Crystal record: MgCdSn4O6 (P4mm)

The starting structure is that of SnO (P4/nmm), with 1/6 of the Sn replaced by Cd and 1/6 of the Sn replaced by Mg in one ordered arrangement.

VASP relaxed the cell in rev-vdW-DF2, with PBE PAW potentials (O, Mg, Cd, Sn_d), a 520 eV cutoff, Gaussian smearing of 0.1 eV. That geometry also served for MS2 (VASP).

Computing times, on virtual CPUs of a shared server
Method | k-points | Work | Runs | Total CPU time
rev-vdW-DF2 (VASP) | 8×8×3 | 5 cells of 12 atoms, relaxed | 56 | 4.6 h
MS2 (VASP) | 8×8×3 | 2 cells of 12 atoms, fixed geometry | 20 | 36 min
This crystal was computed as one of a series. A total includes any relaxation, mostly from another method's geometry, and further runs for band edges, spin states, other properties or references, whose cells and meshes can differ.

A machine-learned potential finds that this structure, once disturbed, distorts and gains at least 101 meV per atom.

Property | rev-vdW-DF2 | MS2
Band gap (eV) | 0.99 | 0.82
Formation energy (eV/atom) | −1.521 | n/a
Volume per atom (Å³) | 16.37 | n/a
Harmonic-mean electron mass (m_e) | 0.472 | 0.425
Harmonic-mean hole mass (m_e) | 1.03 | 0.89

In rev-vdW-DF2 the gap is indirect; the valence edge is mainly O p and Sn s; the conduction edge is mainly Sn p.

The crystal is tetragonal (P4mm). Its primitive cell in JSON:
{"lattice_angstrom": [[3.9269, 0.0, 0.0], [0.0, 3.9269, 0.0], [0.0, 0.0, 12.7354]], "species": ["O", "O", "O", "O", "O", "O", "Mg", "Cd", "Sn", "Sn", "Sn", "Sn"], "fractional": [[0.5, 0.0, 0.9573], [0.0, 0.5, 0.9573], [0.5, 0.0, 0.3262], [0.0, 0.5, 0.3262], [0.5, 0.0, 0.7001], [0.0, 0.5, 0.7001], [0.5, 0.5, 0.9261], [0.0, 0.0, 0.7797], [0.0, 0.0, 0.0498], [0.5, 0.5, 0.2412], [0.0, 0.0, 0.4192], [0.5, 0.5, 0.6167]]}

Mg has 4 O at 2.00 Å; Cd has 4 O at 2.21 Å; Sn has 4 O at 2.23 to 2.29 Å.